Relaxed structures: InGaAsSb

In InGaAsSb, every As atom was replaced by N or P. Each began in the structure of InGaAsSb, and the atoms and the lattice relaxed within its symmetry.

InGaAsSb (P3m1), relaxed in LDA (SIESTA):
{"group": "P3m1", "cell": {"a": 4.276, "c": 7.111}, "sites": [["As", "1b", "1/3", "2/3", 0.8878], ["Ga", "1a", 0, 0, 0.9861], ["In", "1b", "1/3", "2/3", 0.5187], ["Sb", "1a", 0, 0, 0.3572]]}

InGaPSb (P3m1), relaxed in LDA (SIESTA):
{"group": "P3m1", "cell": {"a": 4.186, "c": 7.03}, "sites": [["Ga", "1a", 0, 0, 0.9788], ["In", "1b", "1/3", "2/3", 0.5283], ["P", "1b", "1/3", "2/3", 0.8885], ["Sb", "1a", 0, 0, 0.3542]]}

InGaPSb (P3m1), held on the lattice of InGaAsSb, relaxed in PBE (GPAW):
{"group": "P3m1", "cell": {"a": 4.366, "c": 7.244}, "sites": [["Ga", "1a", 0, 0, 0.9801], ["In", "1b", "1/3", "2/3", 0.5256], ["P", "1b", "1/3", "2/3", 0.8858], ["Sb", "1a", 0, 0, 0.3583]]}

InGaPSb (P3m1), held on the lattice of InGaAsSb, relaxed in LDA (SIESTA):
{"group": "P3m1", "cell": {"a": 4.276, "c": 7.111}, "sites": [["Ga", "1a", 0, 0, 0.9797], ["In", "1b", "1/3", "2/3", 0.5259], ["P", "1b", "1/3", "2/3", 0.8872], ["Sb", "1a", 0, 0, 0.357]]}
